Relaxed structures: LiBiCl4

In a sheet of LiBiCl4, every Li atom was replaced by Na, Cu or Ag. Each began in the structure of LiBiCl4, and the atoms and the in-plane lattice relaxed within its symmetry.

A sheet of LiBiCl4, relaxed in PBEsol (GPAW):
6
Lattice="6.6425 0 0 0 3.9061 0 0 0 16.0753" pbc="T T F"
Cl 2.179 0 6.491
Cl 5.61 1.953 6.677
Li 0 0 8.038
Bi 3.321 1.953 8.038
Cl 1.032 1.953 9.398
Cl 4.464 0 9.584

A sheet of NaBiCl4, relaxed in PBEsol (GPAW):
6
Lattice="7.1581 0 0 0 4.0454 0 0 0 16.2893" pbc="T T F"
Cl 2.515 0 6.604
Cl 5.862 2.023 6.775
Na 0 0 8.145
Bi 3.579 2.023 8.145
Cl 1.296 2.023 9.515
Cl 4.643 0 9.685

A sheet of CuBiCl4, unstable to distortion according to a learned potential, relaxed in PBEsol (GPAW) (doubtful):
6
Lattice="6.7247 0 0 0 3.7671 0 0 0 16.1428" pbc="T T F"
Cl 2.345 0 6.384
Cl 5.744 1.884 6.821
Cu 0 0 8.071
Bi 3.362 1.884 8.071
Cl 0.98 1.884 9.322
Cl 4.379 0 9.758

A sheet of AgBiCl4, relaxed in PBEsol (GPAW):
6
Lattice="7.021 0 0 0 3.9704 0 0 0 16.3654" pbc="T T F"
Cl 2.516 0 6.572
Cl 5.846 1.985 6.861
Ag 0 0 8.183
Bi 3.51 1.985 8.183
Cl 1.175 1.985 9.504
Cl 4.505 0 9.793
